Relaxed structures: Li4SSe

One point defect at a time was put into Li4SSe: S vacancy; Se-on-S antisite; Se interstitial. The perfect cell has 48 atoms. Its lattice was held, and the atoms relaxed.

Li4SSe (P4/mmm), relaxed in N12 (VASP):
{"group": "P4/mmm", "cell": {"a": 4.084, "c": 5.798}, "sites": [["Li", "4i", 0, 0.5, 0.2593], ["S", "1d", 0.5, 0.5, 0.5], ["Se", "1a", 0, 0, 0]]}

A neutral S vacancy in Li4SSe (P4/mmm), 48-atom cell, relaxed in r2SCAN (VASP):
{"group": "I4/mmm", "cell": {"a": 11.64, "c": 11.685}, "sites": [["Li", "16m", 0.1249, 0.1249, 0.3794], ["Li", "16m", 0.1268, 0.1268, 0.1216], ["Li", "32o", 0.125, 0.375, 0.1199], ["S", "2b", 0, 0, 0.5], ["S", "4c", 0, 0.5, 0], ["S", "8h", 0.2496, 0.2496, 0.5], ["Se", "16n", 0, 0.25, 0.2498]]}

A neutral S vacancy in Li4SSe (P4/mmm), 48-atom cell, relaxed in PBEsol (GPAW):
{"group": "I4/mmm", "cell": {"a": 11.661, "c": 11.692}, "sites": [["Li", "16m", 0.1248, 0.1248, 0.3792], ["Li", "16m", 0.1265, 0.1265, 0.1213], ["Li", "32o", 0.125, 0.375, 0.1206], ["S", "2b", 0, 0, 0.5], ["S", "4c", 0, 0.5, 0], ["S", "8h", 0.2496, 0.2496, 0.5], ["Se", "16n", 0, 0.2498, 0.2497]]}

A neutral S vacancy in Li4SSe (P4/mmm), 48-atom cell, relaxed in N12 (VASP):
{"group": "I4/mmm", "cell": {"a": 11.552, "c": 11.595}, "sites": [["Li", "16m", 0.1246, 0.1246, 0.3794], ["Li", "16m", 0.1269, 0.1269, 0.1211], ["Li", "32o", 0.1248, 0.3749, 0.12], ["S", "2b", 0, 0, 0.5], ["S", "4c", 0, 0.5, 0], ["S", "8h", 0.2492, 0.2492, 0.5], ["Se", "16n", 0, 0.2499, 0.2497]]}

A neutral Se-on-S antisite in Li4SSe (P4/mmm), 48-atom cell, relaxed in r2SCAN (VASP):
{"group": "I4/mmm", "cell": {"a": 11.64, "c": 11.685}, "sites": [["Li", "16m", 0.1249, 0.1249, 0.3803], ["Li", "16m", 0.1282, 0.1282, 0.1232], ["Li", "32o", 0.1245, 0.375, 0.38], ["S", "2b", 0, 0, 0.5], ["S", "4c", 0, 0.5, 0], ["S", "8h", 0.2491, 0.2491, 0.5], ["Se", "2a", 0, 0, 0], ["Se", "16n", 0, 0.2508, 0.2508]]}

A neutral Se-on-S antisite in Li4SSe (P4/mmm), 48-atom cell, relaxed in PBEsol (GPAW):
{"group": "I4/mmm", "cell": {"a": 11.661, "c": 11.692}, "sites": [["Li", "16m", 0.1247, 0.1247, 0.3796], ["Li", "16m", 0.1283, 0.1283, 0.1236], ["Li", "32o", 0.1245, 0.3753, 0.3796], ["S", "2b", 0, 0, 0.5], ["S", "4c", 0, 0.5, 0], ["S", "8h", 0.249, 0.249, 0.5], ["Se", "2a", 0, 0, 0], ["Se", "16n", 0, 0.2509, 0.2507]]}

A neutral Se-on-S antisite in Li4SSe (P4/mmm), 48-atom cell, relaxed in N12 (VASP):
{"group": "I4/mmm", "cell": {"a": 11.552, "c": 11.595}, "sites": [["Li", "16m", 0.1247, 0.1247, 0.38], ["Li", "16m", 0.1286, 0.1286, 0.1234], ["Li", "32o", 0.1243, 0.3753, 0.38], ["S", "2b", 0, 0, 0.5], ["S", "4c", 0, 0.5, 0], ["S", "8h", 0.2489, 0.2489, 0.5], ["Se", "2a", 0, 0, 0], ["Se", "16n", 0, 0.251, 0.2507]]}

A neutral Se interstitial in Li4SSe (P4/mmm), 48-atom cell, relaxed in r2SCAN (VASP):
49
Lattice="8.2309 0 5.8423 0 8.2309 5.8423 0 -8.2309 5.8423" pbc="T T T"
Li 0.001 -2.014 4.284
Li 2.056 0.04 4.284
Se 0.084 -4.039 5.788
Se 4.081 -0.042 5.788
Se 0.086 4.148 5.838
Se 4.092 -4.05 5.896
Se 4.196 4.077 5.89
Li 0.654 -6.107 6.968
Li 6.149 -0.612 6.968
Li 0.018 -2.002 7.284
Li 2.044 0.024 7.284
Li 0.007 2.063 7.292
Li 4.202 -6.165 7.37
Li 6.207 -4.16 7.37
Li 2.111 -4.013 7.403
Li 4.055 -2.069 7.403
Li 2.122 4.097 7.351
Li 0.112 6.129 7.351
Li 4.176 6.151 7.351
Li 2.143 8.161 7.351
Li 4.208 2.009 7.458
Li 6.264 4.065 7.458
Se 6.835 1.438 7.91
S 2.216 -6.134 8.745
S 6.176 -2.174 8.745
S 2.005 2.039 8.741
S 2.095 6.178 8.736
S 2.09 -2.048 8.754
S 5.661 2.612 9.426
Li 6.148 0.062 10.023
Li 8.211 2.125 10.023
Li 0.102 -2.061 10.089
Li 2.103 -0.06 10.089
Li 2.07 4.183 10.132
Li 4.089 6.203 10.132
Li 4.189 -6.175 10.201
Li 2.153 -4.133 10.209
Li 6.217 -4.147 10.201
Li 4.175 -2.111 10.209
Li 3.71 2.043 10.429
Li 6.23 4.563 10.429
Se 0.105 -0.063 11.582
Se 8.221 0.052 11.598
Se 4.125 -0.044 11.681
Li 6.21 0.035 13.134
S 6.234 -1.963 14.583
S 6.215 2.058 14.585
Li 6.2 0.045 15.935
Li 8.228 2.073 15.935

A neutral Se interstitial in Li4SSe (P4/mmm), 48-atom cell, relaxed in PBEsol (GPAW):
49
Lattice="8.2453 0 5.8458 0 8.2453 5.8458 0 -8.2453 5.8458" pbc="T T T"
Li 0.008 -2.01 4.292
Li 2.052 0.034 4.292
Se 0.082 -4.038 5.793
Se 4.08 -0.04 5.793
Se 0.089 4.162 5.847
Se 4.108 -4.066 5.886
Se 4.207 4.08 5.892
Li 0.686 -6.108 6.966
Li 6.15 -0.644 6.966
Li 0.017 -1.994 7.297
Li 2.036 0.025 7.297
Li 0.009 2.073 7.297
Li 4.203 -6.177 7.372
Li 6.219 -4.161 7.372
Li 2.116 -4.01 7.396
Li 4.053 -2.074 7.396
Li 2.137 4.096 7.352
Li 0.114 6.144 7.373
Li 4.191 6.151 7.352
Li 2.143 8.174 7.373
Li 4.223 2.002 7.46
Li 6.286 4.065 7.46
Se 6.857 1.43 7.87
S 2.007 2.042 8.747
S 2.101 6.186 8.745
S 2.22 -6.141 8.759
S 6.183 -2.178 8.759
S 2.088 -2.046 8.761
S 5.693 2.594 9.438
Li 6.152 0.072 10.027
Li 8.215 2.136 10.027
Li 0.099 -2.062 10.109
Li 2.104 -0.057 10.109
Li 2.074 4.193 10.135
Li 4.094 6.213 10.135
Li 4.197 -6.185 10.2
Li 6.227 -4.155 10.2
Li 2.154 -4.131 10.205
Li 4.174 -2.112 10.205
Li 3.715 2.042 10.426
Li 6.245 4.572 10.426
Se 0.095 -0.053 11.609
Se 8.229 0.058 11.604
Se 4.126 -0.047 11.693
Li 6.215 0.033 13.143
S 6.245 -1.965 14.593
S 6.226 2.061 14.593
Li 6.21 0.045 15.955
Li 8.242 2.078 15.955

A neutral Se interstitial in Li4SSe (P4/mmm), 48-atom cell, relaxed in N12 (VASP):
49
Lattice="8.1688 0 5.7976 0 8.1688 5.7976 0 -8.1688 5.7976" pbc="T T T"
Li 0.006 -1.993 4.25
Li 2.035 0.036 4.25
Se 0.082 -4.002 5.745
Se 4.044 -0.04 5.745
Se 4.164 4.047 5.844
Se 0.084 4.121 5.799
Se 4.061 -4.02 5.851
Li 0.688 -6.057 6.906
Li 6.098 -0.646 6.906
Li 0.015 -1.978 7.236
Li 2.02 0.026 7.236
Li 0.009 2.052 7.238
Li 4.161 -6.116 7.323
Li 6.158 -4.119 7.323
Li 2.096 -3.97 7.348
Li 4.012 -2.054 7.348
Li 2.113 4.057 7.297
Li 0.119 6.084 7.31
Li 4.154 6.097 7.297
Li 2.126 8.092 7.31
Li 4.178 1.989 7.406
Li 6.222 4.032 7.406
Se 6.8 1.411 7.806
S 2.201 -6.083 8.688
S 6.125 -2.159 8.688
S 2.067 -2.025 8.69
S 1.991 2.024 8.675
S 2.081 6.129 8.671
S 5.644 2.566 9.339
Li 6.098 0.072 9.939
Li 8.139 2.113 9.939
Li 0.096 -2.045 10.016
Li 2.087 -0.055 10.016
Li 0.001 2.06 10.015
Li 4.157 -6.125 10.116
Li 2.13 -4.095 10.121
Li 6.167 -4.115 10.116
Li 4.137 -2.088 10.121
Li 2.052 4.161 10.053
Li 4.05 6.159 10.053
Li 3.693 2.034 10.34
Li 6.177 4.518 10.34
Se 0.101 -0.059 11.503
Se 8.155 0.056 11.508
Se 4.089 -0.042 11.596
Li 6.159 0.033 13.036
S 6.187 -1.949 14.473
S 6.169 2.041 14.474
Li 6.151 0.04 15.813
